Trigonal LaAuO from first principles

The starting structure is a calculated one from the Alexandria database (agm003603343).

The geometry is from HSE06 (our DFT code, 420 eV cutoff) under symmetry constraints. Values from r2SCAN (our DFT code), the machine-learned potential MACE-MPA-0 and r2SCAN+D3(BJ)-ATM (our DFT code) follow a separate relaxation.

Computing times, on virtual CPUs of a shared AMD EPYC server
Method | k-points | One run
HSE06 (our DFT code) | 7×7×7 | 69 s on 6 CPUs
r2SCAN (our DFT code) | 7×7×7 | 45 s on 1 CPU
r2SCAN+D3(BJ)-ATM (our DFT code) | 7×7×7 | 28 s on 1 CPU
SCAN+rVV10 (VASP) | 7×7×7 | not given
MACE-MPA-0 | n/a | under 1 s on 1 CPU
One run is the wall time to compute the 6-atom cell from scratch, at fixed geometry with those k-points, plus any analysis of its bands, orbitals and charges, which differs between methods.

The crystal is trigonal (R-3m). Its primitive cell in JSON:
{"lattice_angstrom": [[4.0668, 0.0, 0.0], [-2.0334, -3.5219, 0.0], [0.0, 2.348, -8.9667]], "species": ["O", "O", "La", "La", "Au", "Au"], "fractional": [[0.8004, 0.6009, 0.4013], [0.1996, 0.3991, 0.5987], [0.8894, 0.7788, 0.6683], [0.1106, 0.2212, 0.3317], [0.638, 0.2759, 0.9139], [0.362, 0.7241, 0.0861]]}

La has 4 O at 2.39 to 2.43 Å.

At 0 K, PBEsol in our DFT code finds no imaginary vibration at the zone centre.

Property | HSE06 | r2SCAN | MACE-MPA-0 | r2SCAN+D3(BJ)-ATM
Band gap (eV) | 0.97 | 0.82 | n/a | 0.79
Formation energy (eV/atom) | −2.192 | −2.337 | −2.272 | −2.340
Volume per atom (Å³) | 21.40 | 21.25 | 21.51 | 21.04
Bulk modulus (GPa) | n/a | n/a | 82 | n/a
Harmonic-mean electron mass (m_e) | n/a | 0.671 | n/a | 0.675
Harmonic-mean hole mass (m_e) | n/a | 1.06 | n/a | 1.05
Shear modulus (GPa) | n/a | n/a | 26 | n/a

In HSE06 the gap is indirect. PBEsol in our DFT code disagrees on the band gap, giving 0.54 eV.